Computed properties of Sc3Y3AlN7 (Cm)

Sc3Y3AlN7 was built from Sc3In3AlN7 (Cm; itself made from ScN by substitution) by replacing In by Y.

Method
We optimised the atoms and lattice with plane-wave r2SCAN in VASP, keeping the symmetry. We then ran the hybrid HSE06 (VASP) on the result. For comparison we relaxed it with PBEsol (VASP).

Computing times, on virtual CPUs of a shared server
Method | k-points | One run
r2SCAN (VASP) | 8×8×4 | not given
r2SCAN (GPAW) | 8×8×4 | 31 min on 8 CPUs
PBEsol (VASP) | 8×8×4 | not given
r2SCAN+rVV10 (VASP) | 8×8×4 | not given
HSE06 (VASP) | 4×4×2 | not given
One run is the wall time to compute the 14-atom cell from scratch, at fixed geometry with those k-points, plus any analysis of its bands, orbitals and charges, which differs between methods.

Structure
The crystal is monoclinic (Cm). Its primitive cell in extended XYZ format, in Å:
14
Lattice="-3.2498 0 0 1.6249 7.2725 0.1003 0 -3.1151 -7.4518" pbc="T T T"
N -1.625 1.182 -4.728
N -1.625 5.594 -3.463
N 0 3.131 -2.591
N -1.625 0.534 -1.424
N -1.625 5.003 -0.698
N 0 -0.803 -6.946
N 0 3.798 -5.759
Al 0 5.066 -2.109
Sc 0 0.065 -0.026
Sc -1.625 3.387 -4.172
Sc -1.625 2.679 -1.035
Y 0 1.545 -6.44
Y -1.625 -1.227 -5.268
Y 0 0.707 -3.077

Y has 6 N at 2.32 to 2.47 Å; Sc has 6 N at 2.18 to 2.46 Å; Al has 5 N at 1.99 to 2.18 Å.

Stability
At 0 K, the machine-learned potential PET-MAD-S 1.6 finds no imaginary vibration in a supercell of 56 atoms.

Properties
Property | r2SCAN | HSE06 | PBEsol
Band gap (eV) | 0.67 | 1.26 | 0.15
Formation energy (eV/atom) | −1.904 | n/a | −1.787
Volume per atom (Å³) | 12.51 | n/a | 12.23
Harmonic-mean electron mass (m_e) | 0.265 | n/a | n/a
Harmonic-mean hole mass (m_e) | 0.45 | n/a | n/a

In r2SCAN the gap is indirect; the valence edge is mainly N p; the conduction edge is mainly Sc d and Y d.